Relaxed structures: InGaP2

Films of InGaP2 with (11-20) faces were cut to different thicknesses. Each has the bulk's composition, and bare surfaces. Indices refer to the conventional cell of the ordered crystal (R-3m). On the cubic axes of the simpler crystal in which Ga and In aren't told apart, (11-20) is of the type {110}. The in-plane lattice was held at the bulk's, and all atoms relaxed.

The (11-20) surface of InGaP2 (R-3m), 3.7 Å film, relaxed in PBEsol:
8
Lattice="6.466 -0.0042 0 -2.146 6.091 0 0 0 14.863" pbc="T T F"
P 0.934 1.593 6.375
P 3.386 4.494 6.375
In 3.233 -0.002 6.813
Ga -1.073 3.045 7.078
Ga 0 0 7.785
In 2.16 3.043 8.05
P 4.459 1.448 8.488
P -0.139 4.638 8.488

The (11-20) surface of InGaP2 (R-3m), 3.7 Å film, relaxed in r2SCAN:
8
Lattice="6.5144 -0.0004 0 -2.1585 6.1263 0 0 0 14.863" pbc="T T F"
P 0.95 1.605 6.376
P 3.406 4.521 6.376
In 3.257 0 6.833
Ga -1.079 3.063 7.131
Ga 0 0 7.732
In 2.178 3.063 8.03
P 4.485 1.458 8.487
P -0.129 4.668 8.487

The (11-20) surface of InGaP2 (R-3m), 5.6 Å film, relaxed in PBEsol:
12
Lattice="6.466 -0.0042 0 -2.146 6.091 0 0 0 16.726" pbc="T T F"
In 3.233 -0.002 6.39
P 0.84 1.496 6.517
P 3.48 4.591 6.517
Ga -1.073 3.045 6.782
Ga 0 0 8.363
P 4.4 1.445 8.363
In 2.16 3.043 8.363
P -0.08 4.642 8.363
Ga -1.073 3.045 9.944
P 0.84 1.496 10.209
P 3.48 4.591 10.209
In 3.233 -0.002 10.336

The (11-20) surface of InGaP2 (R-3m), 5.6 Å film, relaxed in r2SCAN:
12
Lattice="6.5144 -0.0004 0 -2.1585 6.1263 0 0 0 16.726" pbc="T T F"
In 3.257 0 6.394
P 0.859 1.536 6.52
P 3.497 4.589 6.52
Ga -1.079 3.063 6.797
Ga 0 0 8.363
P 4.44 1.455 8.363
In 2.178 3.063 8.363
P -0.085 4.67 8.363
Ga -1.079 3.063 9.929
P 0.859 1.536 10.206
P 3.497 4.589 10.206
In 3.257 0 10.332

The (11-20) surface of InGaP2 (R-3m), 7.5 Å film, relaxed in PBEsol:
16
Lattice="6.466 -0.0042 0 -2.146 6.091 0 0 0 18.5891" pbc="T T F"
P 0.9 1.598 6.396
P 3.42 4.489 6.396
In 3.233 -0.002 6.563
Ga -1.073 3.045 6.86
Ga 0 0 7.94
In 2.16 3.043 8.155
P 4.469 1.41 8.375
P -0.149 4.676 8.375
P 0.924 1.631 10.214
P 3.396 4.456 10.214
In 3.233 -0.002 10.434
Ga -1.073 3.045 10.649
Ga 0 0 11.729
In 2.16 3.043 12.026
P 4.493 1.443 12.193
P -0.173 4.644 12.193

The (11-20) surface of InGaP2 (R-3m), 7.5 Å film, relaxed in r2SCAN:
16
Lattice="6.5144 -0.0004 0 -2.1585 6.1263 0 0 0 18.5891" pbc="T T F"
P 0.934 1.736 6.282
P 3.422 4.389 6.282
In 3.257 0 6.48
Ga -1.079 3.063 6.924
Ga 0 0 7.524
In 2.178 3.063 8.165
P 4.568 1.294 8.278
P -0.212 4.832 8.278
P 0.867 1.769 10.311
P 3.489 4.357 10.311
In 3.257 0 10.425
Ga -1.079 3.063 11.065
Ga 0 0 11.665
In 2.178 3.063 12.109
P 4.501 1.326 12.307
P -0.146 4.8 12.307
